Computed properties of CuMnS2 (R-3m)

This crystal was built from CuMnSe2 (P-1; itself made from CuO by substitution) by replacing Se by S.

Method
The geometry is from PBE (VASP, 500 eV cutoff) under symmetry constraints. Single-point runs followed with LDA (Quantum ESPRESSO). Values from the machine-learned potential SevenNet-0 follow a separate relaxation.

Computing times, on virtual CPUs of a shared server
Method | k-points | One run
PBE (VASP) | 12×12×12 | not given
LDA (Quantum ESPRESSO) | 12×12×12 | 2.5 min on 6 CPUs
LAK (VASP) | 12×12×12 | not given
SevenNet-0 | n/a | under 1 s on 1 CPU
One run is the wall time to compute the 4-atom cell from scratch, at fixed geometry with those k-points, plus any analysis of its bands, orbitals and charges, which differs between methods.

The density of states is a broadened average over interpolated bands, and can be 20% or more from the value at the Fermi level itself. The formation energy's elemental references include antiferromagnetic fcc Mn and the S8 molecule. The Fermi velocity is from interpolated bands, which at times puts it 10 to 20% too low. Bulk CuMnS2 was computed with parallel spins. At its relaxed geometry under PBE, the lower of two antiparallel starts ends about 20 meV per magnetic atom lower, so the moment, gap and stability given are not the ground state's.

Structure
The crystal is trigonal (R-3m). Its primitive cell in fractional coordinates:
a, b, c = 3.531, 3.531, 6.1 Å; α, β, γ = 73.17°, 73.17°, 60°
Mn 0.5 0 0.5
Cu 0 0.5 0
S 0.2493 0.7493 0.252
S 0.7507 0.2507 0.748

Properties
Property | PBE | SevenNet-0 | LDA
Formation energy (eV/atom) | −0.356 | −0.318 | n/a
Spin moment per atom (μB) | 1.00 | n/a | 0.99
Volume per atom (Å³) | 15.52 | 15.18 | n/a
Density of states at E_F (states/eV per atom) | 0.28 | n/a | 0.38
Mean Fermi velocity (10⁵ m/s) | 5.9 | n/a | 4.8

It has no band gap in PBE, and the states at the Fermi level are mainly Mn d and S p.

Stability
At 0 K, SevenNet-0 finds it unstable against strain.